Relaxed structures: Y2Pd2Pb

A uniaxial stress strained Y2Pd2Pb along [001]. Positive strain is tensile. The atoms and the rest of the lattice relaxed, so that the only stress is the imposed one.

Y2Pd2Pb (P4/mbm), -0.5% uniaxial strain along [001], relaxed in r2SCAN (VASP):
{"group": "P4/mbm", "cell": {"a": 7.797, "c": 3.695}, "sites": [["Pb", "2a", 0, 0, 0], ["Pd", "4g", 0.1246, 0.6246, 0], ["Y", "4h", 0.1735, 0.3265, 0.5]]}

Y2Pd2Pb (P4/mbm), -0.5% uniaxial strain along [001], relaxed in PBEsol (VASP):
{"group": "P4/mbm", "cell": {"a": 7.722, "c": 3.649}, "sites": [["Pb", "2a", 0, 0, 0], ["Pd", "4g", 0.1249, 0.6249, 0], ["Y", "4h", 0.173, 0.327, 0.5]]}

Y2Pd2Pb (P4/mbm), +0.5% uniaxial strain along [001], relaxed in r2SCAN (VASP):
{"group": "P4/mbm", "cell": {"a": 7.773, "c": 3.732}, "sites": [["Pb", "2a", 0, 0, 0], ["Pd", "4g", 0.1249, 0.6249, 0], ["Y", "4h", 0.1736, 0.3264, 0.5]]}

Y2Pd2Pb (P4/mbm), +0.5% uniaxial strain along [001], relaxed in PBEsol (VASP):
{"group": "P4/mbm", "cell": {"a": 7.696, "c": 3.685}, "sites": [["Pb", "2a", 0, 0, 0], ["Pd", "4g", 0.1252, 0.6252, 0], ["Y", "4h", 0.173, 0.327, 0.5]]}

Y2Pd2Pb (P4/mbm), +1% uniaxial strain along [001], relaxed in r2SCAN (VASP):
{"group": "P4/mbm", "cell": {"a": 7.761, "c": 3.751}, "sites": [["Pb", "2a", 0, 0, 0], ["Pd", "4g", 0.125, 0.625, 0], ["Y", "4h", 0.1736, 0.3264, 0.5]]}

Y2Pd2Pb (P4/mbm), +1% uniaxial strain along [001], relaxed in PBEsol (VASP):
{"group": "P4/mbm", "cell": {"a": 7.683, "c": 3.704}, "sites": [["Pb", "2a", 0, 0, 0], ["Pd", "4g", 0.1254, 0.6254, 0], ["Y", "4h", 0.173, 0.327, 0.5]]}

Y2Pd2Pb (P4/mbm), +1% uniaxial strain along [001], other dimensions held, relaxed in r2SCAN (VASP):
{"group": "P4/mbm", "cell": {"a": 7.785, "c": 3.751}, "sites": [["Pb", "2a", 0, 0, 0], ["Pd", "4g", 0.1248, 0.6248, 0], ["Y", "4h", 0.1735, 0.3265, 0.5]]}

Y2Pd2Pb (P4/mbm), +1% uniaxial strain along [001], other dimensions held, relaxed in PBEsol (VASP):
{"group": "P4/mbm", "cell": {"a": 7.709, "c": 3.704}, "sites": [["Pb", "2a", 0, 0, 0], ["Pd", "4g", 0.1252, 0.6252, 0], ["Y", "4h", 0.1729, 0.3271, 0.5]]}
